Relaxed structures: RuIr4Co3

Shear strain was applied to RuIr4Co3 between [001] and [010]. The strain is the decrease of the right angle between them, in hundredths of a radian. Indices refer to the conventional cell of the ordered crystal (P2). Only the atoms relaxed in the strained cells.

RuIr4Co3 (P2), spin-polarized, relaxed in LAK (VASP) (doubtful):
{"group": "P2", "cell": {"a": 4.66, "b": 5.381, "c": 4.694, "beta": 109.77}, "sites": [["Co", "1c", 0.5, 0.2528, 0], ["Co", "1c", 0.5, 0.7451, 0], ["Co", "1d", 0.5, 0.5063, 0.5], ["Ir", "1a", 0, 0.4984, 0], ["Ir", "1a", 0, 0.9983, 0], ["Ir", "1b", 0, 0.746, 0.5], ["Ir", "1d", 0.5, 0.0025, 0.5], ["Ru", "1b", 0, 0.2507, 0.5]]}

RuIr4Co3 (P2), spin-polarized, relaxed in PBE (SIESTA) (doubtful):
{"group": "P2", "cell": {"a": 4.554, "b": 5.335, "c": 4.618, "beta": 109.5}, "sites": [["Co", "1c", 0.5, 0.2526, 0], ["Co", "1c", 0.5, 0.7466, 0], ["Co", "1d", 0.5, 0.5015, 0.5], ["Ir", "1a", 0, 0.4969, 0], ["Ir", "1a", 0, 0.9986, 0], ["Ir", "1b", 0, 0.7439, 0.5], ["Ir", "1d", 0.5, 0.0075, 0.5], ["Ru", "1b", 0, 0.2523, 0.5]]}

RuIr4Co3 (P2), +2.25% shear strain between [001] and [010], spin-polarized, relaxed in PBEsol (VASP):
8
Lattice="4.5614 0.0513 0 -0.0593 -5.2671 0 -1.5142 -0.017 -4.229" pbc="T T T"
Ir 0.751 -1.341 -4.227
Ir 1.468 -5.214 -2.114
Co 3.753 -3.905 -2.113
Co 1.497 -2.613 -2.114
Co -0.768 -1.336 -2.115
Ru 2.235 -3.907 -0.001
Ir -0.029 -2.646 0
Ir 4.559 0.048 -0.002

RuIr4Co3 (P2), +2.25% shear strain between [001] and [010], spin-polarized, relaxed in PBE (SIESTA) (doubtful):
8
Lattice="4.6183 0.052 -0.0068 -0.06 -5.3345 0.0001 -1.5268 -0.0173 -4.2905" pbc="T T T"
Ir 0.767 -1.358 -4.291
Ir 1.489 -5.276 -2.147
Co 3.803 -3.944 -2.15
Co 1.519 -2.641 -2.147
Co -0.773 -1.362 -2.147
Ru 2.262 -3.963 -0.004
Ir -0.029 -2.683 -0.001
Ir 4.615 0.045 -0.01

RuIr4Co3 (P2), +4.5% shear strain between [001] and [010], spin-polarized, relaxed in PBEsol (VASP):
8
Lattice="4.5614 0.1026 0 -0.1185 -5.2671 0 -1.5142 -0.0341 -4.229" pbc="T T T"
Ir 0.735 -1.333 -4.224
Ir 1.412 -5.195 -2.113
Co 3.702 -3.863 -2.112
Co 1.47 -2.594 -2.114
Co -0.779 -1.346 -2.116
Ru 2.19 -3.881 -0.003
Ir -0.058 -2.647 -0.001
Ir 4.557 0.098 -0.005

RuIr4Co3 (P2), +4.5% shear strain between [001] and [010], spin-polarized, relaxed in PBE (SIESTA) (doubtful):
8
Lattice="4.6183 0.1039 -0.0068 -0.12 -5.3345 0.0002 -1.5268 -0.0345 -4.2905" pbc="T T T"
Ir 0.751 -1.349 -4.288
Ir 1.433 -5.257 -2.146
Co 3.751 -3.904 -2.148
Co 1.493 -2.621 -2.146
Co -0.784 -1.371 -2.15
Ru 2.216 -3.936 -0.005
Ir -0.059 -2.684 -0.001
Ir 4.613 0.095 -0.014

RuIr4Co3 (P2), +6.75% shear strain between [001] and [010], spin-polarized, relaxed in PBEsol (VASP) (doubtful):
8
Lattice="4.5614 0.154 0 -0.1778 -5.2671 0 -1.5142 -0.0511 -4.229" pbc="T T T"
Ir 0.72 -1.322 -4.22
Ir 1.358 -5.172 -2.111
Co 3.649 -3.824 -2.112
Co 1.446 -2.572 -2.112
Co -0.791 -1.358 -2.118
Ru 2.145 -3.854 -0.003
Ir -0.087 -2.649 -0.002
Ir 4.553 0.146 -0.009

RuIr4Co3 (P2), +6.75% shear strain between [001] and [010], spin-polarized, relaxed in LAK (VASP) (doubtful):
8
Lattice="4.6902 0.1575 0.004 -0.1828 -5.3892 -0.0002 -1.5606 -0.0523 -4.3832" pbc="T T T"
Ir 2.951 -5.281 -4.349
Ir 1.368 -5.327 -2.188
Co 3.765 -3.89 -2.175
Co 1.497 -2.615 -2.192
Co -0.818 -1.391 -2.194
Ru 2.191 -3.973 -0.014
Ir -0.08 -2.694 -0.023
Ir 2.291 -1.302 0.001

RuIr4Co3 (P2), +6.75% shear strain between [001] and [010], spin-polarized, relaxed in PBE (SIESTA) (doubtful):
8
Lattice="4.6183 0.1559 -0.0068 -0.18 -5.3345 0.0003 -1.5268 -0.0518 -4.2905" pbc="T T T"
Ir 0.735 -1.338 -4.285
Co -0.795 -1.382 -2.152
Ir 1.379 -5.235 -2.143
Co 3.697 -3.862 -2.147
Co 1.468 -2.6 -2.144
Ru 2.17 -3.909 -0.004
Ir -0.089 -2.686 -0.004
Ir 4.608 0.144 -0.018
